Relaxed structures: Hf2GeSiO8

Hydrostatic pressure was applied to Hf2GeSiO8. The atoms and the lattice relaxed at each pressure.

Hf2GeSiO8 (I-4), at 3 GPa, relaxed in PBEsol (VASP):
{"group": "I-4", "cell": {"a": 4.763, "c": 10.351}, "sites": [["Ge", "2a", 0, 0, 0], ["Hf", "2b", 0, 0, 0.5], ["Hf", "2d", 0, 0.5, 0.75], ["O", "8g", 0.1669, 0.7532, 0.3299], ["O", "8g", 0.1692, 0.2768, 0.9174], ["Si", "2c", 0, 0.5, 0.25]]}

Hf2GeSiO8 (I-4), at 6 GPa, relaxed in PBEsol (VASP):
{"group": "I-4", "cell": {"a": 4.748, "c": 10.299}, "sites": [["Ge", "2a", 0, 0, 0], ["Hf", "2b", 0, 0, 0.5], ["Hf", "2d", 0, 0.5, 0.75], ["O", "8g", 0.167, 0.7531, 0.3304], ["O", "8g", 0.1694, 0.2765, 0.917], ["Si", "2c", 0, 0.5, 0.25]]}

Hf2GeSiO8 (I-4), at 12 GPa, relaxed in PBEsol (VASP):
{"group": "I-4", "cell": {"a": 4.719, "c": 10.208}, "sites": [["Ge", "2a", 0, 0, 0], ["Hf", "2b", 0, 0, 0.5], ["Hf", "2d", 0, 0.5, 0.75], ["O", "8g", 0.1675, 0.7526, 0.3312], ["O", "8g", 0.1699, 0.2758, 0.9162], ["Si", "2c", 0, 0.5, 0.25]]}
